Relaxed structures: ScAsSe2Te

In a sheet of ScAsSe2Te, every As atom was replaced by In or Bi. Each began in the structure of ScAsSe2Te, and the atoms and the in-plane lattice relaxed within its symmetry.

A sheet of ScAsSe2Te, relaxed in PBE (GPAW):
5
Lattice="3.9405 0 0 -1.9702 3.4126 0 0 0 19.5423" pbc="T T F"
Te 0 0 6.541
As 0 2.275 8.145
Se 1.97 1.138 9.911
Sc 0 0 11.676
Se 0 2.275 12.98

A sheet of ScInSe2Te, unstable to distortion according to a learned potential, relaxed in PBE (GPAW):
5
Lattice="4.049 0 0 -2.0245 3.5065 0 0 0 19.6944" pbc="T T F"
Te 0 0 6.578
In 0 2.338 8.17
Se 2.024 1.169 10.064
Sc 0 0 11.824
Se 0 2.338 13.052

A sheet of ScBiSe2Te, relaxed in PBE (GPAW):
5
Lattice="4.1088 0 0 -2.0544 3.5583 0 0 0 19.9621" pbc="T T F"
Te 0 0 6.461
Bi 0 2.372 8.312
Se 2.054 1.186 10.332
Sc 0 0 12.035
Se 0 2.372 13.236

A sheet of ScInSe2Te, held on the lattice of ScAsSe2Te, relaxed in PBE (GPAW):
5
Lattice="3.9405 0 0 -1.9703 3.4126 0 0 0 19.5423" pbc="T T F"
Te 0 0 6.41
In 0 2.275 8.066
Se 1.97 1.138 9.969
Sc 0 0 11.756
Se 0 2.275 13.052
